Computed properties of Ba2TiGeO6 (Fm-3m)

This crystal was derived from Sr2TiGeO6 (Fm-3m) by replacing Sr by Ba.

The geometry is from PBEsol (our DFT code, 420 eV cutoff) under symmetry constraints. Single-point runs followed with the hybrid HSE06 (VASP).

Computing times, on virtual CPUs of a shared AMD EPYC server
Method | k-points | One run
PBEsol (our DFT code) | 5×5×5 | 11 s on 1 CPU
r2SCAN (our DFT code) | 5×5×5 | 15 s on 1 CPU
OFR2 (VASP) | 5×5×5 | not given
M06-2X (VASP) | 3×3×3 | not given
HSE06 (VASP) | 3×3×3 | not given
HSE06+BSE (VASP) | 5×5×5 | not given
One run is the wall time to compute the 10-atom cell from scratch, at fixed geometry with those k-points, plus any analysis of its bands, orbitals and charges, which differs between methods. Semilocal runs correct the energies, forces and stresses of HSE06 (VASP) for a coarse k-mesh, and a single run's time leaves them out. The time of a method with +BSE in its name includes its semilocal bands and screening, but not the run whose gap it borrows.

For the thermal conductivity, force constants were fitted to randomly displaced supercells, with k-meshes of their own, for the phonons' Boltzmann equation with three-phonon, four-phonon and isotope scattering. The crystal is perfect, ordered and at its 0 K volume, and conduction and scattering by electrons are left out. With PBEsol, half of about 90 measured crystals came within a fifth and nine in ten within a factor of 1.7, not counting the softest and most anharmonic, for which no value is given. Heat that tunnels between modes is added, by Wigner's formula. Where vibrations are sensitive to thermal motion, as here, PBEsol has typically come out a sixth too low. The HSE06 k-mesh is coarse, which can put its gap about 0.05 eV off.

The crystal is cubic (Fm-3m). Its primitive cell in POSCAR format:
Ba2TiGeO6
1.0
0 3.9332 3.9332
3.9332 0 3.9332
3.9332 3.9332 0
O Ti Ge Ba
6 1 1 2
Direct
0.7473 0.2527 0.2527
0.2527 0.7473 0.7473
0.2527 0.7473 0.2527
0.7473 0.2527 0.7473
0.2527 0.2527 0.7473
0.7473 0.7473 0.2527
0 0 0
0.5 0.5 0.5
0.25 0.25 0.25
0.75 0.75 0.75

Method | Band gap (eV) | Formation energy (eV/atom) | Volume per atom (Å³) | Mean lattice thermal conductivity at 300 K (W/(m K))
PBEsol | 2.67 | −2.756 | 12.17 | 5.68
HSE06 | 4.20 | n/a | n/a | n/a

In PBEsol the gap is indirect; the valence edge is mainly O p; the conduction edge is mainly Ti d and Ge s. In VASP, PBEsol gives a mean lattice thermal conductivity at 300 K of 6.25 W/(m K). M06-2X typically makes a semiconductor's gap 2.3 eV too wide. The hybrid M06-2X in the program VASP disagrees on the band gap, giving 7.77 eV. Excitons were added by the Bethe-Salpeter equation (HSE06+BSE, in VASP), on PBEsol bands moved rigidly to the gap of HSE06. In tests, such excitons' binding energies lay up to 35% above those of published calculations. The ions are held still. In a polar crystal their screening weakens the real binding, at times severalfold if it is well under 1 eV. The equation's k-mesh and limited bands can put its refractive index 5% off, or 10% near the absorption edge. HSE06's gap is often 1 to 3 eV too narrow in a wide-gap crystal, and about 1 eV in a thin film, which puts the excitons too low by as much, and an index up to 15% too high. In HSE06+BSE, the lowest direct exciton's binding energy is 0.61 eV and the mean refractive index at 589 nm is 2.40. The binding energy counts from the smallest direct gap, and that exciton is dark or weak.

At 0 K, PBEsol finds no imaginary vibration at the zone centre, though the machine-learned potential PET-OMat-S finds it unstable, with imaginary vibration in a supercell of 80 atoms (down to 56i cm⁻¹).